Relaxed structures: Y2PdCuAl4

In Y2PdCuAl4, one Cu atom in 4 was replaced by Ni or Au. All runs used one cell of 32 atoms, in which the atoms and the lattice relaxed.

Y2PdCuAl4 (Amm2), relaxed in HSE06:
{"group": "Amm2", "cell": {"a": 6.796, "b": 4.277, "c": 10.201}, "sites": [["Al", "4c", 0.1985, 0, 0.2842], ["Al", "4c", 0.3049, 0, 0.5684], ["Cu", "2b", 0.5, 0, 0.1361], ["Pd", "2a", 0, 0, 0.7175], ["Y", "2a", 0, 0, 0.9989], ["Y", "2b", 0.5, 0, 0.8542]]}

Ni substituting for Cu in Y2PdCuAl4 (Amm2), 1 in 4, relaxed in r2SCAN:
{"group": "Cmm2", "cell": {"a": 8.419, "b": 13.704, "c": 10.273}, "sites": [["Al", "4e", 0, 0.0964, 0.4257], ["Al", "4e", 0, 0.1478, 0.727], ["Al", "4e", 0, 0.3491, 0.7211], ["Al", "4e", 0, 0.4035, 0.4265], ["Al", "8f", 0.2438, 0.0957, 0.9244], ["Al", "8f", 0.2497, 0.1506, 0.221], ["Cu", "2b", 0, 0.5, 0.8615], ["Cu", "4d", 0.2499, 0.5, 0.3611], ["Ni", "2a", 0, 0, 0.8631], ["Pd", "4c", 0.25, 0.25, 0.785], ["Pd", "4e", 0, 0.2502, 0.2851], ["Y", "2a", 0, 0, 0.1376], ["Y", "2b", 0, 0.5, 0.1404], ["Y", "4c", 0.25, 0.25, 0.5058], ["Y", "4d", 0.2487, 0, 0.6419], ["Y", "4e", 0, 0.2525, 0.005]]}

Ni substituting for Cu in Y2PdCuAl4 (Amm2), 1 in 4, relaxed in PBEsol:
{"group": "Cmm2", "cell": {"a": 8.417, "b": 13.578, "c": 10.135}, "sites": [["Al", "4e", 0, 0.097, 0.4303], ["Al", "4e", 0, 0.1473, 0.7225], ["Al", "4e", 0, 0.3494, 0.7166], ["Al", "4e", 0, 0.403, 0.4305], ["Al", "8f", 0.2436, 0.0963, 0.9285], ["Al", "8f", 0.2497, 0.1501, 0.2168], ["Cu", "2b", 0, 0.5, 0.8627], ["Cu", "4d", 0.25, 0.5, 0.3627], ["Ni", "2a", 0, 0, 0.8643], ["Pd", "4c", 0.25, 0.25, 0.7839], ["Pd", "4e", 0, 0.2502, 0.2838], ["Y", "2a", 0, 0, 0.1403], ["Y", "2b", 0, 0.5, 0.1429], ["Y", "4c", 0.25, 0.25, 0.5033], ["Y", "4d", 0.2492, 0, 0.6445], ["Y", "4e", 0, 0.2529, 0.0025]]}

Ni substituting for Cu in Y2PdCuAl4 (Amm2), 1 in 4, relaxed in HSE06:
{"group": "Cmm2", "cell": {"a": 8.466, "b": 13.66, "c": 10.244}, "sites": [["Al", "4e", 0, 0.0972, 0.4285], ["Al", "4e", 0, 0.1474, 0.7252], ["Al", "4e", 0, 0.3486, 0.7181], ["Al", "4e", 0, 0.4028, 0.4291], ["Al", "8f", 0.2426, 0.0963, 0.9267], ["Al", "8f", 0.2496, 0.1508, 0.2182], ["Cu", "2b", 0, 0.5, 0.8623], ["Cu", "4d", 0.25, 0, 0.3622], ["Ni", "2a", 0, 0, 0.864], ["Pd", "4c", 0.25, 0.25, 0.7842], ["Pd", "4e", 0, 0.2502, 0.284], ["Y", "2a", 0, 0, 0.139], ["Y", "2b", 0, 0.5, 0.1424], ["Y", "4c", 0.25, 0.25, 0.5042], ["Y", "4d", 0.249, 0, 0.644], ["Y", "4e", 0, 0.2532, 0.0033]]}

Au substituting for Cu in Y2PdCuAl4 (Amm2), 1 in 4, relaxed in r2SCAN:
{"group": "Cmm2", "cell": {"a": 8.556, "b": 13.642, "c": 10.232}, "sites": [["Al", "4e", 0, 0.0969, 0.4324], ["Al", "4e", 0, 0.1529, 0.7095], ["Al", "4e", 0, 0.3492, 0.7194], ["Al", "4e", 0, 0.4027, 0.4287], ["Al", "8f", 0.2419, 0.4019, 0.9314], ["Al", "8f", 0.2484, 0.3491, 0.2181], ["Au", "2a", 0, 0, 0.8639], ["Cu", "2b", 0, 0.5, 0.8634], ["Cu", "4d", 0.2492, 0.5, 0.3633], ["Pd", "4c", 0.25, 0.25, 0.7831], ["Pd", "4e", 0, 0.2486, 0.2829], ["Y", "2a", 0, 0, 0.1508], ["Y", "2b", 0, 0.5, 0.1449], ["Y", "4c", 0.25, 0.25, 0.5018], ["Y", "4d", 0.2468, 0.5, 0.6432], ["Y", "4e", 0, 0.2462, 0.0018]]}

Au substituting for Cu in Y2PdCuAl4 (Amm2), 1 in 4, relaxed in PBEsol:
{"group": "Cmm2", "cell": {"a": 8.535, "b": 13.525, "c": 10.126}, "sites": [["Al", "4e", 0, 0.0974, 0.4346], ["Al", "4e", 0, 0.1525, 0.7071], ["Al", "4e", 0, 0.3499, 0.716], ["Al", "4e", 0, 0.4022, 0.4319], ["Al", "8f", 0.2417, 0.4013, 0.9343], ["Al", "8f", 0.2484, 0.3496, 0.2151], ["Au", "2a", 0, 0, 0.8652], ["Cu", "2b", 0, 0.5, 0.8643], ["Cu", "4d", 0.2491, 0.5, 0.3643], ["Pd", "4c", 0.25, 0.25, 0.7822], ["Pd", "4e", 0, 0.2487, 0.282], ["Y", "2a", 0, 0, 0.1526], ["Y", "2b", 0, 0.5, 0.1467], ["Y", "4c", 0.25, 0.25, 0.5001], ["Y", "4d", 0.2473, 0.5, 0.6449], ["Y", "4e", 0, 0.2459, 0]]}

Au substituting for Cu in Y2PdCuAl4 (Amm2), 1 in 4, relaxed in HSE06:
{"group": "Cmm2", "cell": {"a": 8.6, "b": 13.605, "c": 10.213}, "sites": [["Al", "4e", 0, 0.0976, 0.4341], ["Al", "4e", 0, 0.1527, 0.7084], ["Al", "4e", 0, 0.349, 0.7165], ["Al", "4e", 0, 0.4019, 0.4312], ["Al", "8f", 0.2429, 0.4012, 0.933], ["Al", "8f", 0.2484, 0.3489, 0.2158], ["Au", "2a", 0, 0, 0.8652], ["Cu", "2b", 0, 0.5, 0.8642], ["Cu", "4d", 0.249, 0.5, 0.3643], ["Pd", "4c", 0.25, 0.25, 0.7822], ["Pd", "4e", 0, 0.2486, 0.282], ["Y", "2a", 0, 0, 0.1523], ["Y", "2b", 0, 0.5, 0.1466], ["Y", "4c", 0.25, 0.25, 0.5004], ["Y", "4d", 0.2474, 0.5, 0.6453], ["Y", "4e", 0, 0.2466, 0.0001]]}
